Relaxed structures: Ag3Sn

Films of Ag3Sn with (001) faces were cut to different thicknesses. Each has the bulk's composition, and bare surfaces. The in-plane lattice was held at the bulk's, and all atoms relaxed.

The (001) surface of Ag3Sn (Pmmn), 5.3 Å film, relaxed in PBE (VASP):
8
Lattice="4.8758 0 0 0 6.0567 0 0 0 16.512" pbc="T T F"
Sn 2.438 3.028 6.589
Ag 2.438 0 6.775
Ag 0 1.499 7.252
Ag 0 4.558 7.252
Ag 2.438 1.529 9.26
Ag 2.438 4.527 9.26
Ag 0 3.028 9.737
Sn 0 0 9.923

The (001) surface of Ag3Sn (Pmmn), 10.5 Å film, relaxed in PBE (VASP):
16
Lattice="4.8758 0 0 0 6.0567 0 0 0 21.7704" pbc="T T F"
Sn 2.438 3.028 6.578
Ag 2.438 0 6.769
Ag 0 1.557 7.307
Ag 0 4.499 7.307
Ag 2.438 1.558 9.206
Ag 2.438 4.499 9.206
Sn 0 0 9.875
Ag 0 3.028 9.981
Ag 2.438 0 11.789
Sn 2.438 3.028 11.896
Ag 0 1.47 12.565
Ag 0 4.586 12.565
Ag 2.438 1.471 14.463
Ag 2.438 4.586 14.463
Ag 0 3.028 15.002
Sn 0 0 15.193

The (001) surface of Ag3Sn (Pmmn), 15.8 Å film, relaxed in PBE (VASP):
24
Lattice="4.8758 0 0 0 6.0567 0 0 0 27.0288" pbc="T T F"
Sn 2.438 3.028 6.555
Ag 2.438 0 6.723
Ag 0 1.543 7.347
Ag 0 4.514 7.347
Ag 2.438 1.542 9.167
Ag 2.438 4.515 9.167
Sn 0 0 9.992
Ag 0 3.028 9.955
Ag 2.438 0 11.809
Sn 2.438 3.028 11.813
Ag 0 1.517 12.635
Ag 0 4.54 12.635
Ag 2.438 1.511 14.394
Ag 2.438 4.545 14.394
Sn 0 0 15.216
Ag 0 3.028 15.22
Sn 2.438 3.028 17.036
Ag 2.438 0 17.074
Ag 0 1.487 17.861
Ag 0 4.57 17.861
Ag 2.438 1.485 19.681
Ag 2.438 4.572 19.681
Ag 0 3.028 20.305
Sn 0 0 20.473
